Relaxed structures: Au

One point defect at a time was put into pure Au: Au vacancy; Au interstitial; C interstitial. The perfect cell has 27 atoms. Its lattice was held, and the atoms relaxed.

A neutral Au interstitial in Au (Fm-3m), 27-atom cell, relaxed in PBE (Quantum ESPRESSO):
{"group": "Fm-3m", "cell": {"a": 12.468}, "sites": [["Au", "4a", 0, 0, 0], ["Au", "4b", 0, 0, 0.5], ["Au", "24e", 0, 0, 0.2999], ["Au", "32f", 0.1664, 0.1664, 0.3336], ["Au", "48h", 0, 0.1686, 0.1686]]}

A neutral C interstitial in Au (Fm-3m), 27-atom cell, relaxed in PBE (Quantum ESPRESSO):
{"group": "Fm-3m", "cell": {"a": 12.468}, "sites": [["Au", "4a", 0, 0, 0], ["Au", "24e", 0, 0, 0.3256], ["Au", "32f", 0.1674, 0.1674, 0.3326], ["Au", "48h", 0, 0.1664, 0.1664], ["C", "4b", 0, 0, 0.5]]}
